Relaxed structures: Cu2ZnSnS4

In Cu2ZnSnS4, one Sn atom in 4 was replaced by Cr, Ga or Sb. All runs used one cell of 32 atoms, in which the atoms and the lattice relaxed.

Cr substituting for Sn in Cu2ZnSnS4 (I-4), 1 in 4, spin-polarized, relaxed in PBEsol (VASP):
{"group": "I-4", "cell": {"a": 7.553, "c": 21.28}, "sites": [["Cr", "2a", 0, 0, 0], ["Cu", "4e", 0, 0, 0.2528], ["Cu", "4f", 0, 0.5, 0.5029], ["Cu", "8g", 0.2428, 0.7515, 0.8776], ["S", "8g", 0.0039, 0.2396, 0.6824], ["S", "8g", 0.0043, 0.7562, 0.9414], ["S", "8g", 0.0046, 0.7348, 0.4354], ["S", "8g", 0.0051, 0.2335, 0.1856], ["Sn", "2b", 0, 0, 0.5], ["Sn", "2c", 0, 0.5, 0.25], ["Sn", "2d", 0, 0.5, 0.75], ["Zn", "8g", 0.2434, 0.2462, 0.8775]]}

Ga substituting for Sn in Cu2ZnSnS4 (I-4), 1 in 4, relaxed in PBEsol (VASP) (doubtful):
{"group": "I-4", "cell": {"a": 7.543, "c": 21.493}, "sites": [["Cu", "4e", 0, 0, 0.2514], ["Cu", "4f", 0, 0.5, 0.5006], ["Cu", "8g", 0.245, 0.751, 0.8765], ["Ga", "2a", 0, 0, 0], ["S", "8g", 0.0036, 0.2375, 0.6837], ["S", "8g", 0.005, 0.7353, 0.4348], ["S", "8g", 0.005, 0.7483, 0.9395], ["S", "8g", 0.0051, 0.2345, 0.1851], ["Sn", "2b", 0, 0, 0.5], ["Sn", "2c", 0, 0.5, 0.25], ["Sn", "2d", 0, 0.5, 0.75], ["Zn", "8g", 0.2426, 0.2478, 0.8776]]}

Sb substituting for Sn in Cu2ZnSnS4 (I-4), 1 in 4, relaxed in PBEsol (VASP):
{"group": "I-4", "cell": {"a": 7.627, "c": 21.539}, "sites": [["Cu", "4e", 0, 0, 0.2485], ["Cu", "4f", 0, 0.5, 0.0012], ["Cu", "8g", 0.2479, 0.7501, 0.8748], ["S", "8g", 0.0028, 0.2378, 0.1844], ["S", "8g", 0.0037, 0.7251, 0.9333], ["S", "8g", 0.0046, 0.7379, 0.4346], ["S", "8g", 0.0062, 0.2345, 0.6865], ["Sb", "2a", 0, 0, 0], ["Sn", "2b", 0, 0, 0.5], ["Sn", "2c", 0, 0.5, 0.25], ["Sn", "2d", 0, 0.5, 0.75], ["Zn", "8g", 0.2459, 0.7506, 0.6256]]}
